Relaxed structures from a DFT study of interstitial Al in Bi2Te3 (R-3m)

They can include metastable forms and reference structures, such as a clean host or a free molecule. Learned potentials proposed many of the starting structures, and made any amorphous part.

A periodic cell (AlBi20Te30, charge +3), relaxed in r2SCAN+rVV10:
51
Lattice="-10.9873 3.8061 0 -2.1975 6.3435 -10.4599 -2.1975 -8.8809 -10.4599" pbc="T T T"
Bi -13.127 -0.032 -18.872
Bi -8.761 0.027 -18.845
Te -13.221 2.476 -17.163
Te -10.953 -1.293 -17.114
Te -6.584 -1.313 -17.123
Te -13.124 -2.473 -14.306
Te -8.767 -2.51 -14.34
Te -4.373 -2.477 -14.308
Te -10.977 1.319 -14.346
Te -6.63 1.305 -14.279
Te -13.185 5.112 -14.34
Bi -10.942 -3.805 -12.555
Bi -6.597 -3.759 -12.572
Bi -8.848 -0.027 -12.608
Bi -13.173 0.069 -12.57
Bi -11.051 3.82 -12.642
Bi -4.434 0.003 -12.539
Bi -6.791 3.717 -12.47
Bi -13.002 7.473 -12.482
Te -13.166 -5.075 -10.452
Te -8.765 -5.08 -10.489
Te -4.397 -5.009 -10.463
Te -11.008 -1.297 -10.487
Te -6.621 -1.256 -10.495
Te -2.218 -1.258 -10.508
Te -4.396 2.556 -10.482
Te -10.914 6.313 -10.482
Te -8.891 2.513 -10.426
Te -6.545 6.357 -10.441
Bi -2.197 -6.583 -8.579
Bi -6.765 1.335 -8.613
Bi -2.195 1.355 -8.562
Bi -4.515 -2.515 -8.514
Bi -11.039 1.145 -8.508
Bi -8.577 5.21 -8.502
Bi -8.819 -2.562 -8.422
Bi -4.363 5.036 -8.362
Te -6.628 -3.815 -6.666
Te -8.823 -0.026 -6.722
Te -4.401 -0.015 -6.701
Te -11.016 3.744 -6.744
Te -6.607 3.748 -6.707
Te -2.168 3.754 -6.673
Te -2.299 -3.775 -6.618
Al -2.215 -1.259 -5.925
Te -6.577 -1.221 -3.83
Te -8.748 2.56 -3.818
Te -4.335 2.616 -3.845
Te -2.205 -1.235 -3.347
Bi -6.523 1.324 -2.087
Bi -2.127 1.55 -2.021

A periodic cell (AlBi20Te30, charge +1), relaxed in r2SCAN+rVV10:
51
Lattice="-10.9873 3.8061 0 -2.1975 6.3435 -10.4599 -2.1975 -8.8809 -10.4599" pbc="T T T"
Bi -13.169 -0.032 -18.882
Bi -8.813 -0.018 -18.854
Te -10.997 -1.313 -17.109
Te -6.634 -1.308 -17.097
Te -13.227 2.495 -17.138
Te -13.17 -2.489 -14.275
Te -8.798 -2.47 -14.289
Te -4.379 -2.46 -14.307
Te -10.972 1.319 -14.323
Te -13.163 5.131 -14.284
Te -6.592 1.329 -14.091
Bi -6.589 -3.783 -12.588
Bi -13.197 0.031 -12.58
Bi -10.971 3.808 -12.613
Bi -10.997 -3.773 -12.501
Bi -8.878 -0.014 -12.499
Bi -4.347 0.011 -12.484
Bi -13.125 7.605 -12.512
Bi -6.571 3.853 -12.206
Te -8.782 -5.05 -10.465
Te -4.411 -5.132 -10.548
Te -6.631 -1.249 -10.508
Te -13.12 2.545 -10.492
Te -2.198 6.321 -10.461
Te -10.929 6.366 -10.475
Te -11.042 -1.287 -10.447
Te -8.848 2.532 -10.433
Te -4.35 2.517 -10.417
Te -6.571 6.4 -10.379
Bi -4.408 -2.582 -8.723
Bi -2.225 -6.445 -8.444
Bi -8.845 -2.528 -8.416
Bi -6.635 1.26 -8.444
Bi -2.104 1.283 -8.428
Bi -10.993 1.272 -8.312
Bi -8.773 5.049 -8.346
Bi -4.39 5.051 -8.337
Te -4.393 -0.058 -6.836
Te -2.304 -3.889 -6.712
Te -6.524 -3.755 -6.7
Te -8.804 -0.053 -6.641
Te -6.601 3.735 -6.623
Te -2.179 3.737 -6.635
Te -10.996 3.76 -6.602
Al -4.388 -2.543 -5.237
Te -2.26 -1.32 -3.768
Te -6.474 -1.188 -3.753
Te -8.741 2.58 -3.787
Te -4.351 2.578 -3.83
Bi -2.17 1.289 -2.072
Bi -6.561 1.367 -2.022

A periodic cell (AlBi20Te30, charge +1, atomic moments summing to 1.3 μB), relaxed in r2SCAN+rVV10:
51
Lattice="-10.9873 3.8061 0 -2.1975 6.3435 -10.4599 -2.1975 -8.8809 -10.4599" pbc="T T T"
Bi -13.165 -0.016 -18.885
Bi -8.802 -0.017 -18.85
Te -10.997 -1.313 -17.11
Te -6.629 -1.306 -17.08
Te -13.212 2.51 -17.134
Te -13.171 -2.492 -14.276
Te -8.799 -2.496 -14.281
Te -4.386 -2.459 -14.318
Te -10.986 1.311 -14.332
Te -13.158 5.127 -14.293
Te -6.611 1.358 -14.182
Bi -6.586 -3.785 -12.591
Bi -13.211 0.023 -12.579
Bi -10.968 3.787 -12.609
Bi -11.003 -3.788 -12.497
Bi -8.888 -0.008 -12.521
Bi -4.352 0.032 -12.513
Bi -13.117 7.596 -12.481
Bi -6.563 3.85 -12.198
Te -8.773 -5.068 -10.483
Te -4.403 -5.119 -10.523
Te -11.032 -1.273 -10.463
Te -6.626 -1.245 -10.514
Te -13.14 2.562 -10.502
Te -10.938 6.352 -10.46
Te -8.827 2.513 -10.425
Te -4.352 2.517 -10.411
Te -2.208 6.338 -10.443
Te -6.579 6.389 -10.404
Bi -4.416 -2.581 -8.728
Bi -2.239 -6.461 -8.433
Bi -8.852 -2.519 -8.446
Bi -6.628 1.238 -8.415
Bi -2.094 1.276 -8.404
Bi -11.001 1.292 -8.317
Bi -8.758 5.053 -8.349
Bi -4.393 5.055 -8.335
Te -6.518 -3.759 -6.681
Te -2.313 -3.829 -6.677
Te -4.37 -0.091 -6.744
Te -8.81 -0.048 -6.636
Te -6.592 3.729 -6.613
Te -10.982 3.766 -6.595
Te -2.183 3.764 -6.641
Al -4.391 -2.54 -5.233
Te -2.264 -1.316 -3.79
Te -6.468 -1.245 -3.787
Te -8.755 2.568 -3.789
Te -4.355 2.577 -3.847
Bi -2.181 1.287 -2.077
Bi -6.546 1.386 -2.032

A periodic cell (AlBi20Te30, charge -1), relaxed in r2SCAN+rVV10:
51
Lattice="-10.9873 3.8061 0 -2.1975 6.3435 -10.4599 -2.1975 -8.8809 -10.4599" pbc="T T T"
Bi -13.161 -0.025 -18.879
Bi -8.828 0.027 -18.852
Te -10.981 -1.335 -17.106
Te -6.627 -1.289 -17.08
Te -13.214 2.51 -17.113
Te -4.407 -2.457 -14.353
Te -10.986 1.338 -14.372
Te -13.185 -2.47 -14.279
Te -8.798 -2.484 -14.294
Te -13.187 5.152 -14.293
Te -6.606 1.359 -14.159
Bi -6.582 -3.8 -12.603
Bi -13.191 0.049 -12.569
Bi -10.965 3.81 -12.648
Bi -11.004 -3.779 -12.505
Bi -8.874 -0.006 -12.509
Bi -4.367 0.024 -12.521
Bi -13.125 7.656 -12.477
Bi -6.561 3.895 -12.18
Te -4.399 -5.146 -10.551
Te -8.781 -5.063 -10.484
Te -11.043 -1.285 -10.488
Te -6.641 -1.245 -10.524
Te -13.127 2.559 -10.48
Te -8.841 2.517 -10.444
Te -4.338 2.516 -10.4
Te -2.2 6.334 -10.444
Te -10.927 6.362 -10.438
Te -6.584 6.415 -10.374
Bi -4.419 -2.623 -8.745
Bi -8.844 -2.581 -8.451
Bi -2.206 -6.44 -8.416
Bi -6.613 1.246 -8.404
Bi -2.107 1.274 -8.417
Bi -8.777 5.029 -8.359
Bi -11.002 1.269 -8.277
Bi -4.4 5.07 -8.324
Te -4.374 -0.089 -6.766
Te -2.313 -3.862 -6.647
Te -6.48 -3.733 -6.621
Te -8.783 -0.077 -6.635
Te -10.981 3.74 -6.553
Te -6.575 3.73 -6.576
Te -2.184 3.754 -6.633
Al -4.391 -2.541 -5.232
Te -2.303 -1.344 -3.848
Te -6.469 -1.21 -3.82
Te -8.754 2.567 -3.811
Te -4.356 2.559 -3.849
Bi -2.154 1.243 -2.075
Bi -6.577 1.367 -2.05

A periodic cell (AlBi20Te30, atomic moments summing to 0.6 μB), relaxed in r2SCAN+rVV10:
51
Lattice="-10.9873 3.8061 0 -2.1975 6.3435 -10.4599 -2.1975 -8.8809 -10.4599" pbc="T T T"
Bi -13.168 -0.025 -18.889
Bi -8.824 0.004 -18.854
Te -10.997 -1.322 -17.118
Te -6.628 -1.288 -17.088
Te -13.218 2.51 -17.128
Te -13.171 -2.482 -14.269
Te -8.799 -2.486 -14.286
Te -4.391 -2.463 -14.325
Te -10.977 1.322 -14.348
Te -13.175 5.137 -14.292
Te -6.601 1.345 -14.131
Bi -6.583 -3.797 -12.598
Bi -13.195 0.038 -12.57
Bi -10.97 3.806 -12.632
Bi -11.001 -3.779 -12.495
Bi -8.876 -0.01 -12.508
Bi -4.359 0.022 -12.501
Bi -13.125 7.631 -12.489
Bi -6.569 3.874 -12.185
Te -8.78 -5.059 -10.475
Te -4.404 -5.134 -10.545
Te -11.041 -1.285 -10.468
Te -6.636 -1.246 -10.518
Te -13.12 2.558 -10.487
Te -2.202 6.33 -10.452
Te -10.929 6.364 -10.457
Te -8.847 2.52 -10.44
Te -4.344 2.517 -10.407
Te -6.577 6.405 -10.38
Bi -4.41 -2.602 -8.742
Bi -2.214 -6.44 -8.434
Bi -8.844 -2.555 -8.438
Bi -6.623 1.247 -8.425
Bi -2.106 1.279 -8.418
Bi -8.772 5.038 -8.357
Bi -10.999 1.273 -8.295
Bi -4.397 5.067 -8.328
Te -4.379 -0.076 -6.794
Te -2.313 -3.864 -6.684
Te -6.494 -3.743 -6.667
Te -8.798 -0.061 -6.636
Te -6.587 3.732 -6.602
Te -10.991 3.754 -6.577
Te -2.185 3.755 -6.637
Al -4.389 -2.54 -5.233
Te -2.286 -1.33 -3.802
Te -6.469 -1.214 -3.784
Te -8.751 2.567 -3.793
Te -4.353 2.559 -3.841
Bi -2.158 1.267 -2.072
Bi -6.568 1.365 -2.033

A periodic cell (AlBi20Te30, charge +2, atomic moments summing to 0.6 μB), relaxed in r2SCAN+rVV10:
51
Lattice="-10.9873 3.8061 0 -2.1975 6.3435 -10.4599 -2.1975 -8.8809 -10.4599" pbc="T T T"
Bi -13.163 -0.03 -18.885
Bi -8.785 -0.032 -18.84
Te -10.993 -1.306 -17.097
Te -6.625 -1.33 -17.088
Te -13.222 2.493 -17.15
Te -13.172 -2.499 -14.287
Te -8.801 -2.474 -14.293
Te -4.371 -2.453 -14.307
Te -10.978 1.308 -14.325
Te -13.146 5.119 -14.285
Te -8.67 5.118 -14.213
Te -6.595 1.363 -14.138
Bi -6.59 -3.765 -12.592
Bi -13.212 0.019 -12.592
Bi -10.973 3.78 -12.598
Bi -11.002 -3.775 -12.499
Bi -8.889 -0.011 -12.524
Bi -4.336 0.022 -12.49
Bi -13.11 7.567 -12.496
Bi -6.556 3.842 -12.214
Te -8.775 -5.06 -10.477
Te -4.407 -5.126 -10.54
Te -6.627 -1.244 -10.511
Te -13.147 2.549 -10.507
Te -10.94 6.35 -10.483
Te -11.031 -1.269 -10.442
Te -8.823 2.528 -10.421
Te -4.354 2.511 -10.415
Te -2.204 6.33 -10.449
Te -6.573 6.393 -10.387
Bi -4.423 -2.571 -8.712
Bi -2.243 -6.469 -8.454
Bi -8.861 -2.49 -8.431
Bi -6.648 1.248 -8.437
Bi -2.094 1.278 -8.403
Bi -10.995 1.299 -8.328
Bi -4.389 5.034 -8.333
Bi -8.757 5.059 -8.336
Te -4.39 -0.091 -6.787
Te -2.308 -3.851 -6.711
Te -6.553 -3.76 -6.697
Te -8.824 -0.04 -6.639
Te -6.61 3.725 -6.623
Te -2.177 3.741 -6.633
Te -10.989 3.77 -6.602
Al -4.39 -2.539 -5.233
Te -2.229 -1.312 -3.772
Te -8.745 2.581 -3.774
Te -4.355 2.602 -3.84
Bi -2.197 1.302 -2.087
Bi -6.538 1.393 -2.013

A periodic cell (AlBi20Te30, charge +2, atomic moments summing to 0.6 μB), relaxed in r2SCAN+rVV10:
51
Lattice="-10.9873 3.8061 0 -2.1975 6.3435 -10.4599 -2.1975 -8.8809 -10.4599" pbc="T T T"
Te -4.395 -2.545 -20.838
Bi -13.185 -0.014 -18.809
Bi -8.755 0.01 -18.773
Te -10.974 -1.307 -17.069
Te -6.618 -1.308 -16.998
Te -13.226 2.474 -17.043
Te -8.835 2.51 -17.04
Te -13.113 -2.546 -14.23
Te -8.776 -2.53 -14.223
Te -4.395 -2.468 -14.217
Te -11.014 1.318 -14.245
Te -6.652 1.321 -14.248
Te -13.24 5.143 -14.228
Te -8.827 5.133 -14.244
Bi -6.59 -3.781 -12.468
Bi -8.846 -0.013 -12.505
Bi -4.476 0.044 -12.49
Bi -11.054 3.853 -12.528
Bi -10.903 -3.835 -12.377
Bi -13.212 0.203 -12.398
Bi -6.83 3.728 -12.444
Bi -13.218 7.561 -12.356
Te -2.256 -1.26 -10.465
Te -8.859 2.521 -10.471
Te -8.768 -5.104 -10.397
Te -4.386 -5.038 -10.395
Te -11.014 -1.328 -10.437
Te -6.641 -1.261 -10.412
Te -4.514 2.591 -10.448
Te -10.991 6.336 -10.43
Te -6.518 6.375 -10.438
Bi -11.088 1.014 -8.47
Bi -2.41 1.403 -8.483
Bi -6.69 1.233 -8.353
Bi -8.615 5.18 -8.433
Bi -2.234 -6.399 -8.311
Bi -8.812 -2.591 -8.345
Bi -4.464 -2.525 -8.342
Bi -4.392 5.088 -8.268
Te -11.032 3.789 -7.149
Te -2.275 -3.856 -6.597
Te -8.889 -0.062 -6.619
Te -4.468 -0.002 -6.629
Te -2.217 3.75 -6.581
Te -6.623 3.754 -6.592
Al -11.013 3.838 -4.575
Te -2.202 -1.187 -3.693
Te -8.826 2.577 -3.749
Te -4.359 2.575 -3.728
Bi -6.48 1.221 -1.934
Bi -2.182 1.403 -1.904

A periodic cell (AlBi20Te30, charge +1), relaxed in r2SCAN+rVV10:
51
Lattice="-10.9873 3.8061 0 -2.1975 6.3435 -10.4599 -2.1975 -8.8809 -10.4599" pbc="T T T"
Te -4.418 -2.563 -20.847
Bi -13.226 -0.03 -18.858
Bi -8.816 -0.018 -18.887
Te -11.026 -1.338 -17.086
Te -6.616 -1.283 -17.122
Te -13.296 2.502 -17.142
Te -8.818 2.508 -17.104
Te -8.809 -3.007 -14.415
Te -11.338 1.532 -14.363
Te -6.171 1.543 -14.289
Te -13.175 -2.505 -14.232
Te -4.447 -2.487 -14.221
Bi -8.748 -0.006 -14.247
Te -13.128 5.107 -14.164
Te -8.732 5.086 -14.215
Bi -11.011 -3.884 -12.52
Bi -6.624 -3.88 -12.507
Bi -13.243 0.031 -12.509
Bi -6.501 3.883 -12.457
Bi -4.336 0.007 -12.434
Bi -10.956 3.832 -12.443
Bi -13.175 7.596 -12.432
Al -8.756 -0.028 -11.491
Te -6.651 -1.3 -10.481
Te -10.939 -1.245 -10.518
Te -8.709 2.432 -10.493
Te -8.823 -5.098 -10.432
Te -4.432 -5.056 -10.432
Te -13.156 2.52 -10.401
Te -4.38 2.508 -10.371
Te -10.953 6.306 -10.377
Te -6.59 6.348 -10.385
Bi -2.242 -6.377 -8.393
Bi -10.947 1.266 -8.356
Bi -4.39 5.023 -8.355
Bi -8.827 -2.591 -8.342
Bi -4.33 -2.571 -8.311
Bi -6.549 1.202 -8.323
Bi -2.179 1.241 -8.345
Bi -8.766 5.059 -8.286
Te -2.137 -3.816 -6.673
Te -8.806 -0.08 -6.603
Te -4.381 -0.076 -6.574
Te -10.98 3.743 -6.598
Te -6.592 3.658 -6.615
Te -2.215 3.756 -6.602
Te -4.348 2.509 -3.766
Te -2.109 -1.199 -3.728
Te -8.799 2.477 -3.748
Bi -6.573 1.242 -2.005
Bi -2.17 1.3 -1.992

A periodic cell (AlBi38Te57, charge +3), relaxed in r2SCAN+rVV10:
96
Lattice="-4.3949 10.1496 -10.4599 -15.3822 3.8061 0 -4.3949 12.687 10.4599" pbc="T T T"
Bi -13.226 12.643 -8.444
Bi -8.754 12.646 -8.424
Bi -17.579 12.681 -8.448
Te -4.379 7.606 -6.757
Te -17.576 15.209 -6.76
Te -13.174 15.194 -6.796
Te -8.808 15.202 -6.781
Te -15.378 11.389 -6.74
Te -10.972 11.43 -6.739
Te -6.559 11.397 -6.746
Te -10.985 6.34 -3.766
Te -6.6 6.36 -3.782
Te -17.568 10.174 -3.763
Te -13.184 10.185 -3.77
Te -8.795 10.163 -3.778
Te -4.394 10.157 -3.764
Te -15.399 13.977 -3.781
Te -11.006 13.984 -3.767
Te -6.6 13.955 -3.776
Te -17.614 17.798 -3.787
Te -13.203 17.768 -3.766
Te -8.766 17.771 -3.741
Bi -15.453 16.528 -2.164
Bi -8.778 5.063 -2.103
Bi -4.386 5.11 -2.115
Bi -10.978 8.881 -2.093
Bi -6.592 8.898 -2.085
Bi -17.576 12.688 -2.06
Bi -13.203 12.713 -2.096
Bi -8.803 12.697 -2.092
Bi -19.81 16.482 -2.07
Bi -10.977 16.526 -2.086
Bi -6.566 16.474 -2.081
Bi -17.605 20.344 -2.084
Bi -13.159 5.097 -2.033
Bi -15.336 8.937 -2.042
Bi -13.224 20.251 -2.001
Bi -8.558 20.211 -1.905
Te -11.016 11.425 -0.051
Te -6.607 11.428 -0.063
Te -8.806 15.243 -0.051
Te -15.366 3.808 -0.008
Te -10.969 3.8 -0.032
Te -6.58 3.786 -0.011
Te -2.197 3.89 0.005
Te -13.182 7.626 -0.026
Te -8.798 7.602 -0.048
Te -4.395 7.615 -0.032
Te -15.39 11.448 -0.021
Te -17.584 15.239 -0.019
Te -13.223 15.257 -0.007
Te -19.763 19.027 -0.019
Te -15.394 19.03 -0.005
Te -11.001 19.035 -0.032
Te -21.897 22.796 -0.004
Te -17.556 22.828 -0.027
Te -13.177 22.826 -0.027
Bi -6.617 6.113 1.831
Bi -4.383 10.121 1.843
Bi -11.205 14.042 1.815
Bi -8.915 10.088 1.857
Bi -6.622 14.044 1.851
Bi -17.405 17.847 1.888
Bi -15.377 6.343 2.011
Bi -11.012 6.318 1.994
Bi -13.241 10.145 2.002
Bi -15.434 13.949 2.033
Bi -8.797 17.77 2.008
Bi -15.339 21.634 2.022
Bi -10.967 21.561 2.006
Bi -17.594 10.2 2.07
Bi -13.148 17.81 2.058
Bi -19.713 21.526 2.061
Te -15.389 8.879 3.718
Te -11.003 8.867 3.666
Te -6.624 8.93 3.671
Te -17.632 12.716 3.715
Te -13.195 12.704 3.676
Te -8.778 12.659 3.657
Te -19.862 16.463 3.677
Te -15.373 16.51 3.704
Te -10.98 16.475 3.678
Te -6.596 16.485 3.673
Te -17.519 20.28 3.715
Te -13.164 20.33 3.727
Al -6.639 11.41 4.475
Te -15.377 11.441 6.691
Te -10.995 11.404 6.683
Te -17.557 15.234 6.736
Te -13.149 15.226 6.686
Te -8.763 15.246 6.725
Te -19.768 19.078 6.739
Te -6.536 11.462 7.054
Bi -10.945 13.886 8.354
Bi -15.316 13.986 8.406
Bi -6.538 14.207 8.564

A periodic cell (AlBi38Te57, charge +1), relaxed in r2SCAN+rVV10:
96
Lattice="-4.3949 10.1496 -10.4599 -15.3822 3.8061 0 -4.3949 12.687 10.4599" pbc="T T T"
Bi -17.624 12.686 -8.452
Bi -13.212 12.687 -8.458
Bi -8.804 12.673 -8.461
Te -15.406 11.415 -6.765
Te -17.662 15.248 -6.801
Te -13.178 15.229 -6.765
Te -8.75 15.258 -6.782
Te -4.406 7.608 -6.731
Te -11 11.43 -6.749
Te -6.606 11.422 -6.746
Te -13.223 9.65 -3.931
Te -15.81 14.221 -3.916
Te -10.592 14.21 -3.886
Te -17.596 10.152 -3.765
Bi -13.204 12.679 -3.834
Te -10.981 6.286 -3.732
Te -6.63 6.358 -3.747
Te -8.818 10.168 -3.736
Te -4.454 10.153 -3.728
Te -6.53 13.959 -3.71
Te -17.59 17.819 -3.699
Te -13.169 17.774 -3.724
Te -8.748 17.828 -3.711
Bi -4.404 5.096 -2.067
Bi -15.416 8.821 -2.061
Bi -11 8.825 -2.072
Bi -17.633 12.7 -2.067
Bi -13.194 5.073 -2.028
Bi -8.775 5.061 -2.027
Bi -6.629 8.886 -2.036
Bi -8.724 12.72 -2.033
Bi -19.746 16.489 -2.009
Bi -15.389 16.542 -2.038
Bi -6.553 16.508 -2.016
Bi -10.911 16.558 -2.028
Bi -17.563 20.336 -2.009
Bi -13.167 20.303 -2.028
Bi -8.771 20.336 -2.013
Al -13.173 12.683 -1.078
Te -11.052 11.446 -0.095
Te -15.303 11.453 -0.106
Te -13.165 15.135 -0.088
Te -0.029 0.014 0
Te -11.007 3.805 -0.006
Te -6.595 3.805 -0.009
Te -2.254 3.815 -0.035
Te -13.205 7.615 -0.015
Te -8.814 7.61 0.004
Te -4.414 7.614 -0.026
Te -6.595 11.407 0.014
Te -17.558 15.173 -0.013
Te -8.773 15.226 0.011
Te -19.78 19.02 0.002
Te -15.364 19.032 0.013
Te -10.987 19.046 0.021
Te -21.976 22.836 0.001
Te -13.208 22.834 0.012
Te -17.588 22.853 0.013
Bi -15.442 6.35 1.973
Bi -11.03 6.323 1.999
Bi -6.613 6.337 1.967
Bi -17.614 10.141 2.002
Bi -4.395 10.146 1.999
Bi -6.587 13.948 2.028
Bi -17.592 17.718 1.972
Bi -8.783 17.762 2.027
Bi -19.791 21.541 2.022
Bi -15.415 21.564 2.011
Bi -10.998 21.57 2.029
Bi -13.194 10.098 2.071
Bi -8.775 10.114 2.079
Bi -10.958 13.95 2.072
Bi -15.399 13.957 2.065
Bi -13.181 17.788 2.078
Te -10.994 8.848 3.737
Te -15.404 8.879 3.708
Te -6.603 8.87 3.701
Te -17.573 12.675 3.712
Te -13.172 12.664 3.728
Te -8.777 12.671 3.741
Te -19.764 16.468 3.712
Te -15.386 16.477 3.723
Te -10.967 16.474 3.739
Te -6.59 16.479 3.73
Te -17.582 20.206 3.667
Te -13.194 20.272 3.724
Te -15.368 11.432 6.738
Te -10.986 11.424 6.74
Te -6.595 11.42 6.731
Te -17.581 15.231 6.735
Te -13.192 15.223 6.731
Te -8.814 15.23 6.714
Te -19.825 18.986 6.722
Bi -6.625 13.95 8.424
Bi -15.371 13.966 8.431
Bi -10.981 13.964 8.426

A periodic cell (AlBi38Te57, charge +2, atomic moments summing to 0.6 μB), relaxed in r2SCAN+rVV10:
96
Lattice="-4.3949 10.1496 -10.4599 -15.3822 3.8061 0 -4.3949 12.687 10.4599" pbc="T T T"
Bi -17.599 12.68 -8.433
Bi -13.202 12.657 -8.425
Bi -8.795 12.709 -8.367
Te -4.372 7.593 -6.705
Te -15.389 11.409 -6.732
Te -10.99 11.419 -6.705
Te -6.571 11.426 -6.71
Te -17.569 15.22 -6.745
Te -13.189 15.198 -6.733
Te -8.814 15.26 -6.725
Te -11.008 6.333 -3.752
Te -6.588 6.343 -3.756
Te -13.207 10.169 -3.757
Te -8.79 10.159 -3.756
Te -4.384 10.153 -3.762
Te -6.593 13.988 -3.76
Te -17.569 17.784 -3.763
Te -17.572 10.155 -3.73
Te -15.423 13.997 -3.741
Te -10.992 13.998 -3.736
Te -8.769 17.769 -3.724
Te -13.189 17.882 -3.632
Bi -8.783 5.052 -2.095
Bi -10.999 8.881 -2.087
Bi -6.58 8.879 -2.078
Bi -13.213 12.724 -2.09
Bi -8.78 12.701 -2.072
Bi -19.759 16.517 -2.106
Bi -13.181 5.083 -2.011
Bi -4.377 5.104 -2.035
Bi -15.36 8.887 -2.029
Bi -17.598 12.686 -2.04
Bi -15.44 16.498 -1.999
Bi -10.905 16.498 -1.992
Bi -6.578 16.498 -2.028
Bi -17.6 20.286 -2.008
Bi -8.735 20.277 -1.996
Bi -13.155 20.305 -1.673
Te -8.796 7.561 -0.073
Te -11.035 11.445 -0.071
Te -6.562 11.439 -0.054
Te -10.98 3.819 0.012
Te -6.593 3.807 0.001
Te -2.204 3.792 -0.012
Te -13.174 7.62 -0.003
Te -4.407 7.621 -0.002
Te -15.377 11.419 0.001
Te -17.601 15.235 0
Te -13.187 15.229 0
Te -8.789 15.22 0
Te -19.756 19.018 0.001
Te -21.976 22.836 -0.002
Te -17.562 22.826 0
Te -8.8 22.829 0.005
Te -15.415 19.012 0.054
Te -10.941 19.003 0.071
Te -13.176 22.886 0.072
Bi -8.821 10.144 1.671
Bi -15.383 6.335 2.013
Bi -10.987 6.287 2.001
Bi -6.65 6.294 2.001
Bi -17.607 10.154 2.02
Bi -13.238 10.171 1.996
Bi -4.374 10.161 2.005
Bi -15.396 13.952 2.029
Bi -11.071 13.953 1.991
Bi -6.537 13.951 2.001
Bi -19.756 21.568 2.039
Bi -17.598 17.737 2.105
Bi -13.195 17.745 2.073
Bi -8.762 17.724 2.089
Bi -15.392 21.568 2.079
Bi -10.975 21.565 2.086
Te -8.789 12.567 3.632
Te -15.386 8.881 3.706
Te -10.9 8.932 3.658
Te -6.703 8.932 3.652
Te -17.588 12.679 3.718
Te -13.203 12.68 3.723
Te -10.98 16.453 3.739
Te -6.55 16.454 3.74
Te -19.788 16.468 3.759
Te -15.386 16.461 3.763
Te -17.589 20.294 3.761
Te -13.182 20.285 3.757
Al -8.788 10.148 5.229
Te -15.374 11.429 6.742
Te -13.157 15.187 6.724
Te -8.786 15.252 6.732
Te -19.783 19.033 6.744
Te -10.875 11.368 6.804
Te -6.678 11.365 6.801
Te -17.573 15.226 6.756
Bi -15.352 13.952 8.441
Bi -10.926 14.004 8.459
Bi -6.59 14.011 8.456

A periodic cell (AlBi38Te57, charge +3), relaxed in r2SCAN+rVV10:
96
Lattice="-4.3949 10.1496 -10.4599 -15.3822 3.8061 0 -4.3949 12.687 10.4599" pbc="T T T"
Bi -17.569 12.69 -8.427
Bi -13.216 12.65 -8.427
Bi -8.749 12.665 -8.399
Te -13.179 15.21 -6.758
Te -4.382 7.615 -6.713
Te -15.382 11.407 -6.696
Te -10.976 11.441 -6.699
Te -6.563 11.415 -6.702
Te -17.576 15.224 -6.716
Te -8.814 15.227 -6.737
Te -10.984 6.337 -3.799
Te -6.596 6.344 -3.822
Te -4.394 10.148 -3.808
Te -17.567 10.156 -3.802
Te -13.18 10.167 -3.811
Te -8.793 10.151 -3.813
Te -6.599 13.947 -3.82
Te -15.397 13.961 -3.825
Te -11.003 13.973 -3.806
Te -17.611 17.784 -3.837
Te -13.198 17.774 -3.805
Te -8.772 17.768 -3.774
Bi -15.457 16.518 -2.192
Bi -8.791 5.055 -2.119
Bi -4.396 5.099 -2.131
Bi -15.347 8.931 -2.057
Bi -10.99 8.877 -2.105
Bi -6.6 8.887 -2.106
Bi -17.587 12.678 -2.087
Bi -13.212 12.702 -2.112
Bi -8.811 12.691 -2.112
Bi -19.816 16.478 -2.094
Bi -10.985 16.518 -2.102
Bi -6.574 16.47 -2.102
Bi -17.614 20.334 -2.105
Bi -13.169 5.088 -2.048
Bi -13.233 20.247 -1.998
Bi -8.57 20.204 -1.91
Te -6.601 11.426 -0.067
Te -8.8 15.242 -0.052
Te -15.365 3.813 -0.006
Te -10.971 3.799 -0.03
Te -6.584 3.781 -0.014
Te -2.194 3.891 0.007
Te -13.185 7.625 -0.027
Te -8.798 7.603 -0.046
Te -4.391 7.615 -0.035
Te -15.392 11.449 -0.023
Te -11.013 11.427 -0.049
Te -17.575 15.235 -0.033
Te -13.224 15.256 -0.01
Te -19.766 19.034 -0.028
Te -15.405 19.02 0.01
Te -10.996 19.029 -0.019
Te -21.898 22.799 -0.005
Te -17.555 22.826 -0.028
Te -13.185 22.839 -0.017
Bi -6.608 6.124 1.838
Bi -11.19 14.054 1.82
Bi -8.903 10.095 1.861
Bi -4.365 10.126 1.85
Bi -6.61 14.048 1.865
Bi -17.422 17.838 1.898
Bi -11.005 6.324 2.006
Bi -15.366 6.351 2.031
Bi -13.231 10.154 2.012
Bi -15.423 13.963 2.045
Bi -8.779 17.772 2.033
Bi -15.335 21.63 2.048
Bi -10.957 21.574 2.029
Bi -17.585 10.21 2.085
Bi -13.141 17.812 2.079
Bi -19.705 21.54 2.079
Te -11.005 8.88 3.699
Te -6.615 8.923 3.689
Te -13.193 12.716 3.709
Te -8.777 12.675 3.689
Te -19.849 16.477 3.716
Te -15.386 16.522 3.738
Te -10.977 16.479 3.722
Te -6.585 16.489 3.719
Te -17.53 20.28 3.75
Te -15.39 8.894 3.757
Te -17.626 12.731 3.752
Te -13.162 20.337 3.768
Al -6.637 11.41 4.476
Te -15.376 11.432 6.646
Te -10.981 11.387 6.649
Te -13.156 15.216 6.646
Te -17.555 15.219 6.7
Te -8.763 15.233 6.683
Te -19.767 19.063 6.702
Te -6.545 11.454 7.05
Bi -10.96 13.883 8.337
Bi -15.327 13.972 8.393
Bi -6.553 14.2 8.552
